Relaxed structures: ZrTa2C3

In ZrTa2C3, every Ta atom was replaced by Ti or W. Each began in the structure of ZrTa2C3, and the atoms and the lattice relaxed within its symmetry.

ZrTi2C3 (Immm), relaxed in r2SCAN (VASP):
{"group": "Immm", "cell": {"a": 3.161, "b": 4.488, "c": 9.473}, "sites": [["C", "2d", 0, 0.5, 0], ["C", "4j", 0, 0.5, 0.3251], ["Ti", "4i", 0, 0, 0.3327], ["Zr", "2a", 0, 0, 0]]}

ZrW2C3 (Immm), unstable to distortion according to a learned potential, relaxed in PBEsol (VASP):
{"group": "Immm", "cell": {"a": 3.117, "b": 4.45, "c": 9.443}, "sites": [["C", "2d", 0, 0.5, 0], ["C", "4j", 0, 0.5, 0.3248], ["W", "4i", 0, 0, 0.335], ["Zr", "2a", 0, 0, 0]]}

ZrW2C3 (Immm), held on the lattice of ZrTa2C3, relaxed in r2SCAN (VASP):
{"group": "Immm", "cell": {"a": 3.207, "b": 4.547, "c": 9.627}, "sites": [["C", "2d", 0, 0.5, 0], ["C", "4j", 0, 0.5, 0.3253], ["W", "4i", 0, 0, 0.33], ["Zr", "2a", 0, 0, 0]]}

ZrW2C3 (Immm), held on the lattice of ZrTa2C3, relaxed in PBEsol (VASP):
{"group": "Immm", "cell": {"a": 3.187, "b": 4.516, "c": 9.567}, "sites": [["C", "2d", 0, 0.5, 0], ["C", "4j", 0, 0.5, 0.3244], ["W", "4i", 0, 0, 0.3346], ["Zr", "2a", 0, 0, 0]]}
